Relaxed structures: BeHgSi2As4

Superlattices of BeHgSi2As4 and BeHgGe2As4 were built with (001) interfaces. Each has n planes of Si and then n of Ge, and n was varied. Each stands free: its atoms and lattice relaxed, so the two kinds of layer share one in-plane lattice. The two pure crystals are given unstrained, in the same structure.

BeHgSi2As4 (I-4), relaxed in HSE06 (VASP):
{"group": "I-4", "cell": {"a": 5.579, "c": 10.932}, "sites": [["As", "8g", 0.2253, 0.2617, 0.1145], ["Be", "2a", 0, 0, 0], ["Hg", "2d", 0, 0.5, 0.75], ["Si", "2b", 0, 0, 0.5], ["Si", "2c", 0, 0.5, 0.25]]}

BeHgSiGeAs4 (I-4), 1 + 1 superlattice, relaxed in PBEsol (VASP):
{"group": "I-4", "cell": {"a": 5.611, "c": 11.046}, "sites": [["As", "8g", 0.2184, 0.2525, 0.8829], ["Be", "2a", 0, 0, 0], ["Ge", "2b", 0, 0, 0.5], ["Hg", "2c", 0, 0.5, 0.25], ["Si", "2d", 0, 0.5, 0.75]]}

BeHgSiGeAs4 (I-4), 1 + 1 superlattice, relaxed in r2SCAN (VASP):
{"group": "I-4", "cell": {"a": 5.633, "c": 11.053}, "sites": [["As", "8g", 0.2189, 0.2554, 0.8826], ["Be", "2a", 0, 0, 0], ["Ge", "2b", 0, 0, 0.5], ["Hg", "2c", 0, 0.5, 0.25], ["Si", "2d", 0, 0.5, 0.75]]}

BeHgSiGeAs4 (P2), 2 + 2 superlattice, relaxed in PBEsol (VASP):
{"group": "P2", "cell": {"a": 5.607, "b": 11.069, "c": 5.608, "beta": 90.0}, "sites": [["As", "2e", 0.2198, 0.1194, 0.2528], ["As", "2e", 0.2414, 0.3854, 0.725], ["As", "2e", 0.2474, 0.8856, 0.776], ["As", "2e", 0.2706, 0.6097, 0.2466], ["Be", "1a", 0, 0.0027, 0], ["Be", "1d", 0.5, 0.4974, 0.5], ["Ge", "1c", 0.5, 0.7481, 0], ["Ge", "1d", 0.5, 0.002, 0.5], ["Hg", "1b", 0, 0.748, 0.5], ["Hg", "1c", 0.5, 0.252, 0], ["Si", "1a", 0, 0.498, 0], ["Si", "1b", 0, 0.2519, 0.5]]}

BeHgSiGeAs4 (P2), 2 + 2 superlattice, relaxed in r2SCAN (VASP):
{"group": "P2", "cell": {"a": 5.628, "b": 11.081, "c": 5.628, "beta": 90.0}, "sites": [["As", "2e", 0.2246, 0.8854, 0.2503], ["As", "2e", 0.2437, 0.6098, 0.7302], ["As", "2e", 0.2558, 0.1197, 0.7799], ["As", "2e", 0.2743, 0.3851, 0.2386], ["Be", "1a", 0, 0.0027, 0], ["Be", "1d", 0.5, 0.4974, 0.5], ["Ge", "1b", 0, 0.7481, 0.5], ["Ge", "1d", 0.5, 0.0021, 0.5], ["Hg", "1b", 0, 0.2518, 0.5], ["Hg", "1c", 0.5, 0.7481, 0], ["Si", "1a", 0, 0.4979, 0], ["Si", "1c", 0.5, 0.2519, 0]]}

BeHgSiGeAs4 (I-4), 3 + 3 superlattice, relaxed in HSE06 (VASP):
{"group": "I-4", "cell": {"a": 5.616, "c": 33.163}, "sites": [["As", "8g", 0.2211, 0.7446, 0.1261], ["As", "8g", 0.2234, 0.751, 0.7959], ["As", "8g", 0.2245, 0.7379, 0.4625], ["Be", "2b", 0, 0, 0.5], ["Be", "4e", 0, 0, 0.1648], ["Ge", "2d", 0, 0.5, 0.75], ["Ge", "4e", 0, 0, 0.3345], ["Hg", "2c", 0, 0.5, 0.25], ["Hg", "4f", 0, 0.5, 0.5816], ["Si", "2a", 0, 0, 0], ["Si", "4f", 0, 0.5, 0.0821]]}

BeHgSiGeAs4 (I-4), 3 + 3 superlattice, relaxed in PBEsol (VASP):
{"group": "I-4", "cell": {"a": 5.61, "c": 33.171}, "sites": [["As", "8g", 0.2207, 0.7473, 0.1261], ["As", "8g", 0.2229, 0.7538, 0.7959], ["As", "8g", 0.2239, 0.7403, 0.4626], ["Be", "2b", 0, 0, 0.5], ["Be", "4e", 0, 0, 0.1648], ["Ge", "2d", 0, 0.5, 0.75], ["Ge", "4e", 0, 0, 0.3344], ["Hg", "2c", 0, 0.5, 0.25], ["Hg", "4f", 0, 0.5, 0.5816], ["Si", "2a", 0, 0, 0], ["Si", "4f", 0, 0.5, 0.0822]]}

BeHgSiGeAs4 (I-4), 3 + 3 superlattice, relaxed in r2SCAN (VASP):
{"group": "I-4", "cell": {"a": 5.63, "c": 33.208}, "sites": [["As", "8g", 0.221, 0.7443, 0.126], ["As", "8g", 0.2235, 0.7508, 0.7959], ["As", "8g", 0.2247, 0.7375, 0.4625], ["Be", "2b", 0, 0, 0.5], ["Be", "4e", 0, 0, 0.1648], ["Ge", "2d", 0, 0.5, 0.75], ["Ge", "4e", 0, 0, 0.3345], ["Hg", "2c", 0, 0.5, 0.25], ["Hg", "4f", 0, 0.5, 0.5817], ["Si", "2a", 0, 0, 0], ["Si", "4f", 0, 0.5, 0.0821]]}

BeHgGe2As4 (I-4), relaxed in PBEsol (VASP):
{"group": "I-4", "cell": {"a": 5.642, "c": 11.201}, "sites": [["As", "8g", 0.2243, 0.2469, 0.1147], ["Be", "2a", 0, 0, 0], ["Ge", "2b", 0, 0, 0.5], ["Ge", "2c", 0, 0.5, 0.25], ["Hg", "2d", 0, 0.5, 0.75]]}

BeHgGe2As4 (I-4), relaxed in r2SCAN (VASP):
{"group": "I-4", "cell": {"a": 5.663, "c": 11.218}, "sites": [["As", "8g", 0.2248, 0.2497, 0.1149], ["Be", "2a", 0, 0, 0], ["Ge", "2b", 0, 0, 0.5], ["Ge", "2c", 0, 0.5, 0.25], ["Hg", "2d", 0, 0.5, 0.75]]}
